Relaxed structures: Ba8AuIn2

Films of Ba8AuIn2 were cut with (001) or (110) faces. Each has the bulk's composition, and bare surfaces. Indices refer to the conventional cell of the ordered crystal (C2/m). The in-plane lattice was held at the bulk's, and all atoms relaxed.

Ba8AuIn2 (C2/m), relaxed in PBEsol:
{"group": "C2/m", "cell": {"a": 20.631, "b": 5.871, "c": 7.942, "beta": 107.89}, "sites": [["Au", "2a", 0, 0, 0], ["Ba", "4i", 0.0261, 0.5, 0.794], ["Ba", "4i", 0.0981, 0, 0.4231], ["Ba", "4i", 0.1566, 0, 0.9547], ["Ba", "4i", 0.2074, 0.5, 0.2887], ["In", "4i", 0.183, 0.5, 0.7042]]}

Ba8AuIn2 (C2/m), relaxed in r2SCAN+SOC:
{"group": "C2/m", "cell": {"a": 21.233, "b": 5.977, "c": 8.14, "beta": 107.54}, "sites": [["Au", "2a", 0, 0, 0], ["Ba", "4i", 0.0277, 0.5, 0.7953], ["Ba", "4i", 0.0982, 0, 0.4189], ["Ba", "4i", 0.1557, 0, 0.9534], ["Ba", "4i", 0.2098, 0.5, 0.2933], ["In", "4i", 0.184, 0.5, 0.7057]]}

The (001) surface of Ba8AuIn2 (C2/m), 7.6 Å film, relaxed in r2SCAN:
11
Lattice="5.9738 0 0 -2.9869 10.6378 0 0 0 19.3966" pbc="T T F"
Ba 2.987 6.79 6.666
Ba 0 3.883 7.343
Ba 0 9.184 8.089
In 2.987 2.288 8.381
Ba 0 0.522 9.106
Au 2.987 8.122 9.698
Ba 2.987 5.084 10.291
In 0 3.318 11.016
Ba 0 7.061 11.307
Ba 2.987 1.724 12.053
Ba 2.987 9.455 12.731

The (001) surface of Ba8AuIn2 (C2/m), 7.6 Å film, relaxed in PBEsol:
11
Lattice="5.8708 0 0 -2.9354 10.3157 0 0 0 19.3966" pbc="T T F"
Ba 2.935 6.545 6.779
Ba 0 3.948 7.515
Ba 0 8.882 8.147
In 2.935 2.294 8.401
Ba 0 0.528 8.954
Au 2.935 7.876 9.698
Ba 2.935 4.909 10.443
In 0 3.143 10.996
Ba 0 6.87 11.25
Ba 2.935 1.489 11.881
Ba 2.935 9.208 12.617

The (001) surface of Ba8AuIn2 (C2/m), 7.6 Å film, relaxed in r2SCAN+SOC:
11
Lattice="5.9772 0 0 -2.9886 10.6164 0 0 0 19.3966" pbc="T T F"
Ba 2.989 6.787 6.669
Ba 0 3.869 7.343
Ba 0 9.161 8.102
In 2.989 2.277 8.375
Ba 0 0.522 9.111
Au 2.989 8.106 9.698
Ba 2.989 5.074 10.286
In 0 3.319 11.021
Ba 0 7.051 11.295
Ba 2.989 1.727 12.053
Ba 2.989 9.425 12.727

The (110) surface of Ba8AuIn2 (C2/m), 11.2 Å film, relaxed in r2SCAN:
22
Lattice="8.1517 0.0274 0 -3.2162 10.5708 0 0 0 23.9558" pbc="T T F"
Ba 1.837 0.314 6.575
Ba 3.82 7.41 7.137
In 0.28 7.877 7.609
Ba -1.278 4.595 7.862
Ba 2.655 3.932 8.75
Ba 5.47 0.12 9.166
Au 0.205 1.82 9.278
Ba -1.842 9.27 10.088
In 4.662 6.193 10.677
Ba 1.095 6.83 10.874
Ba 6.297 3.233 11.754
Ba 1.872 2.006 12.202
Ba 3.858 8.979 13.082
In 0.291 9.616 13.279
Ba -1.357 6.511 13.867
Au -0.188 3.39 14.678
Ba 2.699 5.119 14.79
Ba 5.514 1.306 15.206
Ba 1.296 0.616 16.094
In 4.673 7.932 16.346
Ba 1.133 8.399 16.818
Ba 6.332 4.925 17.381

The (110) surface of Ba8AuIn2 (C2/m), 11.2 Å film, relaxed in PBEsol:
22
Lattice="7.942 -0.0004 0 -3.1684 10.2466 0 0 0 23.9558" pbc="T T F"
Ba 1.674 0.301 6.665
Ba 3.763 7.154 7.302
In 0.198 7.577 7.676
Ba -1.262 4.345 7.869
Ba 2.615 3.728 8.8
Ba 5.271 0.047 9.295
Au 0.166 1.735 9.327
Ba -1.801 8.993 10.143
In 4.512 5.974 10.725
Ba 1.013 6.532 10.897
Ba 6.12 3.071 11.738
Ba 1.822 1.974 12.217
Ba 3.761 8.76 13.059
In 0.261 9.317 13.231
Ba -1.367 6.299 13.812
Au -0.167 3.311 14.629
Ba 2.671 4.998 14.661
Ba 5.327 1.317 15.156
Ba 1.262 0.7 16.087
In 4.575 7.715 16.28
Ba 1.01 8.138 16.654
Ba 6.268 4.745 17.291

The (110) surface of Ba8AuIn2 (C2/m), 11.2 Å film, relaxed in r2SCAN+SOC:
22
Lattice="8.1392 0.0186 0 -3.2227 10.5477 0 0 0 23.9558" pbc="T T F"
Ba 1.815 0.324 6.578
Ba 3.811 7.373 7.14
In 0.263 7.852 7.604
Ba -1.28 4.555 7.851
Ba 2.64 3.91 8.752
Ba 5.47 0.115 9.153
Au 0.205 1.812 9.277
Ba -1.842 9.256 10.089
In 4.648 6.17 10.677
Ba 1.083 6.808 10.874
Ba 6.291 3.207 11.748
Ba 1.86 2.01 12.207
Ba 3.845 8.956 13.082
In 0.28 9.594 13.279
Ba -1.369 6.49 13.867
Au -0.193 3.386 14.679
Ba 2.68 5.101 14.802
Ba 5.511 1.307 15.204
Ba 1.292 0.642 16.105
In 4.665 7.912 16.352
Ba 1.117 8.391 16.816
Ba 6.336 4.892 17.378
